Relaxed structures: RbKAuSb

In RbKAuSb, one Rb atom in 8 was replaced by Ca, Cs or Ba. All runs used one cell of 32 atoms, in which the atoms and the lattice relaxed.

RbKAuSb (P21/m), relaxed in r2SCAN:
{"group": "P2_1/m", "cell": {"a": 6.367, "b": 6.733, "c": 7.035, "beta": 107.68}, "sites": [["Au", "2a", 0, 0, 0], ["K", "2e", 0.1795, 0.75, 0.4717], ["Rb", "2e", 0.469, 0.25, 0.8489], ["Sb", "2e", 0.2323, 0.25, 0.2767]]}

RbKAuSb (P21/m), relaxed in PBEsol:
{"group": "P2_1/m", "cell": {"a": 6.362, "b": 6.566, "c": 6.933, "beta": 107.18}, "sites": [["Au", "2a", 0, 0, 0], ["K", "2e", 0.1771, 0.75, 0.4789], ["Rb", "2e", 0.4692, 0.25, 0.845], ["Sb", "2e", 0.2397, 0.25, 0.2774]]}

RbKAuSb (P21/m), relaxed in r2SCAN+D3(BJ):
{"group": "P2_1/m", "cell": {"a": 6.311, "b": 6.596, "c": 6.96, "beta": 107.04}, "sites": [["Au", "2a", 0, 0, 0], ["K", "2e", 0.179, 0.75, 0.4752], ["Rb", "2e", 0.4669, 0.25, 0.8458], ["Sb", "2e", 0.2382, 0.25, 0.2792]]}

Ca substituting for Rb in RbKAuSb (P21/m), 1 in 8, spin-polarized, relaxed in r2SCAN:
32
Lattice="-4.4747 -6.7004 -6.516 4.4747 -6.7004 6.516 -8.4115 0 6.4804" pbc="T T T"
Sb -3.354 -5.025 -4.345
K -4.372 -8.394 -3.146
Ca -2.702 -5.025 -1.151
Au -6.326 -6.762 -0.15
Au -0.219 -6.45 -0.158
Au -0.219 -3.6 -0.158
Au -0.046 -13.176 0.12
Au -0.046 -10.276 0.12
Rb -10.108 -8.431 1.041
Rb -3.259 -8.443 1.071
Rb -3.259 -1.607 1.071
Sb -4.944 -5.025 1.304
Sb -5.369 -11.726 1.779
Sb 0.961 -5.025 1.845
K -6.256 -8.411 2.978
K -8.261 -5.025 2.971
K -6.256 -1.64 2.978
K -2.138 -11.726 3.419
K 0.103 -8.357 3.37
K -2.141 -5.025 3.396
Sb -9.311 -8.492 4.803
Sb -3.179 -8.319 4.806
Sb -3.179 -1.732 4.806
Rb -5.127 -5.025 5.431
Rb -5.179 -11.726 5.518
Rb 1.394 -5.025 5.461
Au -1.851 -9.989 6.366
Au -2.018 -6.66 6.523
Au -2.018 -3.391 6.523
Rb -5.634 -8.32 7.557
K -4.133 -5.025 9.772
Sb -4.837 -8.258 11.319

Ca substituting for Rb in RbKAuSb (P21/m), 1 in 8, spin-polarized, relaxed in PBEsol:
32
Lattice="-4.4861 -6.5536 -6.4551 4.4861 -6.5536 6.4551 -8.374 0 6.3795" pbc="T T T"
Sb -3.365 -4.915 -4.352
K -4.419 -8.201 -3.067
Ca -2.644 -4.915 -1.172
Au -6.31 -6.682 -0.146
Au -0.187 -6.339 -0.118
Au -0.187 -3.491 -0.118
Au -0.052 -12.917 0.1
Au -0.052 -10.021 0.1
Rb -10.068 -8.243 1.022
Rb -3.248 -8.256 1.065
Rb -3.248 -1.574 1.065
Sb -4.91 -4.915 1.223
Sb -5.303 -11.469 1.755
Sb 0.982 -4.915 1.844
K -8.207 -4.915 2.819
K -6.247 -8.233 2.973
K -6.247 -1.597 2.973
K -2.133 -4.915 3.31
K -2.1 -11.469 3.393
K 0.067 -8.183 3.388
Sb -9.329 -8.28 4.679
Sb -3.211 -8.111 4.736
Sb -3.211 -1.719 4.736
Rb -5.113 -4.915 5.33
Rb -5.136 -11.469 5.417
Rb 1.412 -4.915 5.402
Au -1.823 -9.702 6.309
Au -1.992 -6.501 6.446
Au -1.992 -3.33 6.446
Rb -5.582 -8.141 7.477
K -4.056 -4.915 9.6
Sb -4.843 -8.104 11.134

Ca substituting for Rb in RbKAuSb (P21/m), 1 in 8, spin-polarized, relaxed in r2SCAN+D3(BJ):
32
Lattice="-4.4477 -6.5774 -6.496 4.4477 -6.5774 6.496 -8.2874 0 6.4102" pbc="T T T"
Sb -3.336 -4.933 -4.347
K -4.334 -8.242 -3.144
Ca -2.681 -4.933 -1.151
Au -6.247 -6.637 -0.166
Au -0.196 -6.356 -0.127
Au -0.196 -3.51 -0.127
Au -0.054 -12.958 0.109
Au -0.054 -10.062 0.109
Rb -9.942 -8.272 1.008
Rb -3.203 -8.307 1.062
Rb -3.203 -1.559 1.062
Sb -4.866 -4.933 1.318
Sb -5.293 -11.51 1.768
Sb 0.975 -4.933 1.86
K -8.152 -4.933 2.896
K -6.166 -8.235 2.953
K -6.166 -1.631 2.953
K -2.114 -11.51 3.379
K 0.113 -8.201 3.352
K -2.103 -4.933 3.372
Sb -9.214 -8.315 4.7
Sb -3.136 -8.175 4.741
Sb -3.136 -1.691 4.741
Rb -5.077 -4.933 5.353
Rb 1.378 -4.933 5.432
Rb -5.11 -11.51 5.455
Au -1.799 -9.806 6.33
Au -1.978 -6.543 6.482
Au -1.978 -3.323 6.482
Rb -5.494 -8.172 7.504
K -4.046 -4.933 9.685
Sb -4.767 -8.128 11.196

Cs substituting for Rb in RbKAuSb (P21/m), 1 in 8, relaxed in r2SCAN:
32
Lattice="-4.2656 -6.7738 -6.654 4.2656 -6.7738 6.654 -8.4297 0 6.9128" pbc="T T T"
Sb -3.391 -5.08 -4.82
K -4.083 -8.472 -3.533
Sb -7.19 -8.438 -1.717
Cs -3.1 -5.08 -0.936
Au -6.337 -10.148 0.128
Au -6.378 -6.763 0.182
Au -6.378 -3.398 0.182
Rb -3.282 -8.48 1.063
Rb -3.282 -1.681 1.063
Rb -9.602 -8.439 1.194
Sb 0.842 -5.08 1.825
Sb -5.472 -11.854 1.969
Sb -5.541 -5.08 2.067
K 0.182 -8.462 3.121
K -6.17 -8.471 3.312
K -6.17 -1.69 3.312
K -2.257 -11.854 3.621
K -2.271 -5.08 3.657
K -8.623 -5.08 3.785
Sb -2.924 -8.496 4.937
Sb -9.306 -8.493 5.041
Rb 1.201 -5.08 5.696
Rb -5.162 -11.854 5.833
Rb -5.149 -5.08 5.874
Au -2.072 -6.787 6.782
Au -8.416 -13.528 6.88
Au -8.416 -10.18 6.88
Au -8.4 -6.822 6.903
Au -8.4 -3.339 6.903
Rb -5.336 -8.496 7.848
K -4.342 -5.08 10.376
Sb -5.041 -8.442 11.695

Cs substituting for Rb in RbKAuSb (P21/m), 1 in 8, relaxed in PBEsol:
32
Lattice="-4.3204 -6.588 -6.6158 4.3204 -6.588 6.6158 -8.3707 0 6.7659" pbc="T T T"
Sb -3.367 -4.941 -4.783
K -4.146 -8.24 -3.475
Cs -3.088 -4.941 -0.982
Au -6.337 -9.871 0.076
Au -6.368 -6.575 0.118
Au -6.368 -3.307 0.118
Rb -9.6 -8.209 1.136
Rb -3.285 -8.246 1.062
Rb -3.285 -1.636 1.062
Sb 0.907 -4.941 1.801
Sb -5.398 -11.529 1.906
Sb -5.461 -4.941 1.994
K 0.174 -8.23 3.141
K -6.177 -8.24 3.279
K -6.177 -1.642 3.279
K -2.189 -11.529 3.51
K -2.207 -4.941 3.542
K -8.552 -4.941 3.626
Sb -9.323 -8.272 4.909
Sb -2.938 -8.26 4.856
Sb -2.938 -1.623 4.856
Rb 1.251 -4.941 5.603
Rb -5.1 -11.529 5.692
Rb -5.089 -4.941 5.726
Au -8.356 -13.144 6.734
Au -8.356 -9.914 6.734
Au -2.017 -6.599 6.692
Au -8.348 -6.65 6.758
Au -8.348 -3.232 6.758
Rb -5.28 -8.261 7.752
K -4.224 -4.941 10.164
Sb -5.002 -8.198 11.525

Cs substituting for Rb in RbKAuSb (P21/m), 1 in 8, relaxed in r2SCAN+D3(BJ):
32
Lattice="-4.282 -6.6209 -6.643 4.282 -6.6209 6.643 -8.3157 0 6.8075" pbc="T T T"
Sb -3.354 -4.966 -4.801
K -4.093 -8.281 -3.515
Cs -3.088 -4.966 -0.974
Au -6.287 -9.92 0.085
Au -6.331 -6.612 0.138
Au -6.331 -3.319 0.138
Rb -3.244 -8.286 1.065
Rb -9.516 -8.249 1.146
Rb -3.244 -1.645 1.065
Sb 0.883 -4.966 1.823
Sb -5.369 -11.587 1.932
Sb -5.446 -4.966 2.029
K 0.189 -8.271 3.128
K -6.114 -8.282 3.28
K -6.114 -1.649 3.28
K -2.192 -11.587 3.555
K -2.214 -4.966 3.591
K -8.519 -4.966 3.676
Sb -9.243 -8.31 4.926
Sb -2.906 -8.301 4.873
Sb -2.906 -1.63 4.873
Rb 1.222 -4.966 5.632
Rb -5.082 -11.587 5.727
Rb -5.068 -4.966 5.77
Au -2.005 -6.633 6.728
Au -8.303 -13.215 6.772
Au -8.303 -9.958 6.772
Au -8.286 -6.679 6.794
Au -8.286 -3.252 6.794
Rb -5.234 -8.303 7.789
K -4.22 -4.966 10.238
Sb -4.961 -8.242 11.569

Ba substituting for Rb in RbKAuSb (P21/m), 1 in 8, relaxed in r2SCAN:
32
Lattice="-4.3492 -6.6279 -6.7207 4.3492 -6.6279 6.7207 -8.2984 0 6.7769" pbc="T T T"
K -4.197 -8.319 -3.503
Sb -7.289 -8.231 -1.786
Ba -2.994 -4.971 -1.141
Au -6.147 -6.542 -0.092
Au -6.147 -3.4 -0.092
Au -0.053 -9.824 0.032
Au -0.101 -6.453 -0.015
Au -0.101 -3.489 -0.015
Au -0.053 -0.118 0.032
Au -6.368 -9.887 0.076
Rb -3.223 -8.356 1.135
Rb -9.634 -8.342 1.112
Rb -3.223 -1.586 1.135
Sb 0.879 -11.599 1.805
Sb -5.072 -4.971 1.796
Sb 0.986 -4.971 1.942
K -6.124 -8.279 3.228
K 0.152 -8.251 3.218
K -6.124 -1.663 3.228
K -8.327 -4.971 3.316
K -2.252 -11.599 3.472
K -2.112 -4.971 3.633
Sb -2.94 -8.339 4.935
Sb -9.302 -8.16 4.936
Sb -9.302 -1.782 4.936
Rb -5.049 -11.599 5.708
Rb -5.047 -4.971 5.742
Rb 1.239 -4.971 5.739
Au -2.019 -6.683 6.796
Rb -5.285 -8.228 7.833
Sb -1.118 -4.971 8.617
K -4.181 -4.971 10.399

Ba substituting for Rb in RbKAuSb (P21/m), 1 in 8, relaxed in PBEsol:
32
Lattice="-4.3704 -6.4526 -6.6863 4.3704 -6.4526 6.6863 -8.2333 0 6.6738" pbc="T T T"
K -4.225 -8.091 -3.452
Ba -2.98 -4.839 -1.171
Au -6.126 -6.373 -0.133
Au -6.126 -3.306 -0.133
Au -6.336 -9.607 0.049
Au -0.088 -6.31 0.014
Au -0.088 -3.369 0.014
Au -0.039 -9.432 0.053
Au -0.039 -0.247 0.053
Rb -9.562 -8.126 1.084
Rb -3.201 -8.119 1.128
Rb -3.201 -1.559 1.128
Sb 0.874 -11.292 1.716
Sb -5.013 -4.839 1.745
Sb -5.415 -11.292 1.861
Sb 1.029 -4.839 1.935
K -6.109 -8.053 3.217
K 0.145 -8.041 3.234
K -8.283 -4.839 3.166
K -6.109 -1.626 3.217
K -2.206 -11.292 3.392
K -2.067 -4.839 3.552
Sb -9.31 -7.893 4.802
Sb -9.31 -1.785 4.802
Sb -2.942 -8.115 4.865
Sb -2.942 -1.564 4.865
Rb -4.993 -11.292 5.602
Rb -5.005 -4.839 5.64
Rb 1.279 -4.839 5.699
Au -1.965 -6.524 6.735
Rb -5.192 -8.006 7.77
K -4.094 -4.839 10.298

Ba substituting for Rb in RbKAuSb (P21/m), 1 in 8, relaxed in r2SCAN+D3(BJ):
32
Lattice="-4.3445 -6.5033 -6.6938 4.3445 -6.5033 6.6938 -8.192 0 6.6866" pbc="T T T"
K -4.187 -8.163 -3.484
Ba -2.967 -4.877 -1.165
Au -6.114 -6.435 -0.111
Au -6.114 -3.32 -0.111
Au -6.309 -9.705 0.043
Au -0.033 -9.595 0.042
Au -0.086 -6.365 0
Au -0.086 -3.39 0
Au -0.033 -0.16 0.042
Rb -9.513 -8.183 1.08
Rb -3.185 -8.205 1.124
Rb -3.185 -1.55 1.124
Sb 0.897 -11.381 1.797
Sb -5.011 -4.877 1.765
Sb -5.381 -11.381 1.876
Sb 1.012 -4.877 1.934
K -6.065 -8.117 3.201
K 0.157 -8.095 3.21
K -8.244 -4.877 3.206
K -6.065 -1.638 3.201
K -2.207 -11.381 3.429
K -2.07 -4.877 3.576
Sb -9.231 -8.002 4.821
Sb -9.231 -1.753 4.821
Sb -2.921 -8.171 4.865
Sb -2.921 -1.584 4.865
Rb -4.994 -11.381 5.625
Rb -4.997 -4.877 5.642
Rb 1.266 -4.877 5.693
Au -1.964 -6.553 6.737
Rb -5.169 -8.076 7.774
K -4.084 -4.877 10.298
